Crystal record: KAg2I3 (Cmcm)

KAg2I3 was built from CsAg2I3 (Cmcm; itself made from CsCu2Cl3 by substitution) by replacing Cs by K.

PBEsol: plane-wave DFT (our DFT code), gave the structure
HSE06@PBE: hybrid DFT (GPAW), at the PBEsol geometry
SevenNet-0: machine-learned potential, relaxed for itself

Computing times, on virtual CPUs of a shared Intel Xeon (Granite Rapids) server
Method | k-points | One run
PBEsol (our DFT code) | 3×3×4 | 1.9 min on 1 CPU
HSE06@PBE (GPAW) | 2×2×2 | not given
SevenNet-0 | n/a | under 1 s on 1 CPU
One run is the wall time to compute the 12-atom cell from scratch, at fixed geometry with those k-points, plus any analysis of its bands, orbitals and charges, which differs between methods.

Spin-orbit coupling is left out of the properties listed below, though the crystal holds I. The formation energy's elemental references include the I2 molecule.

Property | PBEsol | HSE06@PBE | SevenNet-0
Band gap (eV) | 2.03 | 3.09 | n/a
Formation energy (eV/atom) | −0.769 | n/a | −0.782
Volume per atom (Å³) | 36.05 | n/a | 39.85
Bulk modulus (GPa) | 14 | n/a | 9
Harmonic-mean electron mass (m_e) | 0.254 | n/a | n/a
Harmonic-mean hole mass (m_e) | 0.64 | n/a | n/a
Shear modulus (GPa) | 6 | n/a | 3
Debye temperature from elasticity (K) | 112 | n/a | 82
Highest TO phonon at Γ (cm⁻¹) | 164 | n/a | 131

In PBEsol the gap is direct; the valence edge is mainly I p; the conduction edge is mainly Ag s and K s. Local-orbital PBE in the program SIESTA has no result, as its relaxation didn't settle in 14 steps.

At 0 K, PBEsol finds no imaginary vibration at the zone centre.

The crystal is orthorhombic, Cmcm (No. 63), with a = 10.812 Å, b = 14.105 Å, c = 5.673 Å. Its sites are Ag 8e (0.1852, 0, 0); I 4c (0, 0.1128, 1/4), 8g (0.1977, 0.3566, 1/4); K 4c (0, 0.7214, 1/4). K has 8 I at 3.68 to 3.78 Å.